In6Sn7 (R-3m)

The starting structure is a calculated one from the Alexandria database (agm005538837).

We optimised the atoms and lattice with plane-wave PBEsol in VASP, keeping the symmetry. We then ran TASK (VASP) on the result. For comparison we relaxed it with the machine-learned potential MACE-MPA-0.

Computing times, on virtual CPUs of a shared Intel Xeon server
Method | k-points | One run
PBEsol (VASP) | 6×6×6 | 3.2 min on 4 CPUs
r2SCAN (VASP) | 6×6×6 | 6.7 min on 4 CPUs
TASK (VASP) | 6×6×6 | 38 min on 4 CPUs
MACE-MPA-0 | n/a | under 1 s on 1 CPU
One run is the wall time to compute the 13-atom cell from scratch, at fixed geometry with those k-points, plus any analysis of its bands, orbitals and charges, which differs between methods.

TASK is a meta-GGA for band gaps, whose exchange depends strongly on the kinetic energy density, with LDA correlation. The density of states is a broadened average over interpolated bands, and can be 20% or more from the value at the Fermi level itself.

The crystal is trigonal (R-3m). Its primitive cell in POSCAR format:
In6Sn7
1.0
-3.2122 5.5637 0
3.2122 5.5637 0
-3.2122 -1.8546 -10.0695
In Sn
6 7
Direct
0.164 0.6719 0.5079
0.836 0.3281 0.4921
0.3461 0.3077 0.9616
0.6539 0.6923 0.0384
0.4495 0.101 0.6515
0.5505 0.899 0.3485
0 0 0
0.4242 0.6668 0.7577
0.5758 0.3332 0.2423
0.9091 0.6668 0.7577
0.0909 0.3332 0.2423
0.9091 0.1819 0.7577
0.0909 0.8181 0.2423

Property | Method and value
Formation energy (eV/atom) | PBEsol gives 0.061, MACE-MPA-0 gives 0.063
Volume per atom (Å³) | PBEsol gives 27.69, MACE-MPA-0 gives 29.04
Density of states within 0.4 eV of E_F (states/eV per atom) | PBEsol gives 0.50, TASK gives 0.43

It has no band gap in PBEsol.

At 0 K, MACE-MPA-0 finds it unstable, with imaginary vibration at the zone centre (down to 36i cm⁻¹). In PBEsol it is unstable against its elements.